Relaxed structures: SeO2

In SeO2, a fraction x of the Se atoms was replaced by W. Every composition used one cell of 12 atoms with 4 of these sites, and the atoms and the lattice relaxed.

SeO2 (P212121), relaxed in r2SCAN+rVV10 (our DFT code):
{"group": "P2_12_12_1", "cell": {"a": 4.284, "b": 4.992, "c": 8.026}, "sites": [["O", "4a", 0.1959, 0.1971, 0.2175], ["O", "4a", 0.2203, 0.6386, 0.0334], ["Se", "4a", 0.1718, 0.0676, 0.4024]]}

SeO2 (P212121), relaxed in BEEF-vdW (VASP) (doubtful: it relaxed to a cell whose proportions differ from the given one's by over 8%):
{"group": "P2_12_12_1", "cell": {"a": 4.468, "b": 5.591, "c": 8.233}, "sites": [["O", "4a", 0.1841, 0.2021, 0.2185], ["O", "4a", 0.2211, 0.6472, 0.0341], ["Se", "4a", 0.1641, 0.0892, 0.4018]]}

SeO2 (P212121), relaxed in LDA (SIESTA):
{"group": "P2_12_12_1", "cell": {"a": 4.111, "b": 4.856, "c": 7.783}, "sites": [["O", "4a", 0.2022, 0.1968, 0.1999], ["O", "4a", 0.2483, 0.6286, 0.0361], ["Se", "4a", 0.1796, 0.0456, 0.396]]}

WO2 (I4/mmm), relaxed in r2SCAN+rVV10 (our DFT code) (doubtful):
{"group": "I4/mmm", "cell": {"a": 3.457, "c": 4.9}, "sites": [["O", "4d", 0, 0.5, 0.25], ["W", "2b", 0, 0, 0.5]]}

WO2 (started in I4/mmm), relaxed in rVV10 (our DFT code):
{"group": "Fm-3m", "cell": {"a": 4.976}, "sites": [["O", "8c", 0.25, 0.25, 0.25], ["W", "4a", 0, 0, 0]]}

WO2 (I4/mmm), relaxed in LDA (SIESTA):
{"group": "I4/mmm", "cell": {"a": 3.438, "c": 4.858}, "sites": [["O", "4d", 0, 0.5, 0.25], ["W", "2a", 0, 0, 0]]}
